Relaxed structures: PtI2

Shear strain was applied to PtI2 between [100] and [010]. The strain is the decrease of the right angle between them, in hundredths of a radian. Only the atoms relaxed in the strained cells.

PtI2 (P21/c), relaxed in rev-vdW-DF2 (VASP):
{"group": "P2_1/c", "cell": {"a": 6.694, "b": 8.559, "c": 6.883, "beta": 103.64}, "sites": [["I", "4e", 0.0151, 0.09, 0.7704], ["I", "4e", 0.4672, 0.6624, 0.2355], ["Pt", "4e", 0.2414, 0.6262, 0.4984]]}

PtI2 (P21/c), +1.5% shear strain between [100] and [010], relaxed in rev-vdW-DF2 (VASP):
{"group": "P-1", "cell": {"a": 6.694, "b": 6.883, "c": 8.559, "alpha": 89.8, "beta": 89.14, "gamma": 76.36}, "sites": [["I", "2i", 0.0149, 0.2296, 0.0902], ["I", "2i", 0.0153, 0.7295, 0.4102], ["I", "2i", 0.4667, 0.2651, 0.8354], ["I", "2i", 0.4676, 0.7641, 0.6602], ["Pt", "2i", 0.241, 0.5019, 0.6252], ["Pt", "2i", 0.2419, 0.0015, 0.8727]]}

PtI2 (P21/c), +3% shear strain between [100] and [010], relaxed in rev-vdW-DF2 (VASP):
{"group": "P-1", "cell": {"a": 6.695, "b": 6.883, "c": 8.56, "alpha": 89.59, "beta": 88.28, "gamma": 76.36}, "sites": [["I", "2i", 0.0148, 0.2296, 0.0905], ["I", "2i", 0.0154, 0.7294, 0.4102], ["I", "2i", 0.4661, 0.2657, 0.8332], ["I", "2i", 0.4679, 0.7639, 0.6579], ["Pt", "2i", 0.2405, 0.5023, 0.6242], ["Pt", "2i", 0.2422, 0.0014, 0.8716]]}

PtI2 (P21/c), +4.5% shear strain between [100] and [010], relaxed in rev-vdW-DF2 (VASP):
{"group": "P-1", "cell": {"a": 6.696, "b": 6.883, "c": 8.561, "alpha": 89.39, "beta": 87.42, "gamma": 76.36}, "sites": [["I", "2i", 0.0148, 0.2295, 0.0909], ["I", "2i", 0.0156, 0.7294, 0.4102], ["I", "2i", 0.4653, 0.2666, 0.8311], ["I", "2i", 0.4682, 0.7638, 0.6555], ["Pt", "2i", 0.2398, 0.5029, 0.6232], ["Pt", "2i", 0.2424, 0.0015, 0.8705]]}
